CuGe2Sn3O6 (P4mm)

This crystal was derived from MgCd2Sn3O6 (P4mm; itself made from SnO by substitution) by replacing Cd by Ge, then replacing Mg by Cu.

rev-vdW-DF2: plane-wave DFT (VASP), gave the structure

Computing times, on virtual CPUs of a shared server
Method | k-points | One run
rev-vdW-DF2 (VASP) | 8×8×2 | 4.5 min on 12 CPUs
One run is the wall time to compute the 12-atom cell from scratch, at fixed geometry with those k-points, plus any analysis of its bands, orbitals and charges, which differs between methods.

A machine-learned potential finds that this structure, once disturbed, distorts and gains at least 38 meV per atom. The density of states is a broadened average over interpolated bands, and can be 20% or more from the value at the Fermi level itself. The orbitals' densities at the program's own Fermi level add up to more than the rev-vdW-DF2 density of states. Two such values in three are over 10% too low, and some by half. rev-vdW-DF2 often misses the gap of magnetic compounds like this one. The spins were started parallel, and another order may lie lower.

Method | Formation energy (eV/atom) | Spin moment per atom (μB) | Volume per atom (Å³) | Density of states within 0.4 eV of E_F (states/eV per atom)
rev-vdW-DF2 | −1.203 | 0.01 | 16.13 | 0.14

It has no band gap in rev-vdW-DF2, and the states at the Fermi level are mainly Cu d and O p. Local-orbital LDA in the program SIESTA disagrees on the volume per atom, giving 14.82 Å³.

The crystal is tetragonal (P4mm). Its primitive cell in fractional coordinates:
a, b, c = 3.769, 3.769, 13.626 Å; α, β, γ = 90°, 90°, 90°
O 0.5 0 0.9916
O 0 0.5 0.9916
O 0.5 0 0.3287
O 0 0.5 0.3287
O 0.5 0 0.6648
O 0 0.5 0.6648
Cu 0.5 0.5 0.9621
Ge 0.5 0.5 0.257
Ge 0 0 0.4004
Sn 0 0 0.0795
Sn 0.5 0.5 0.5778
Sn 0 0 0.7531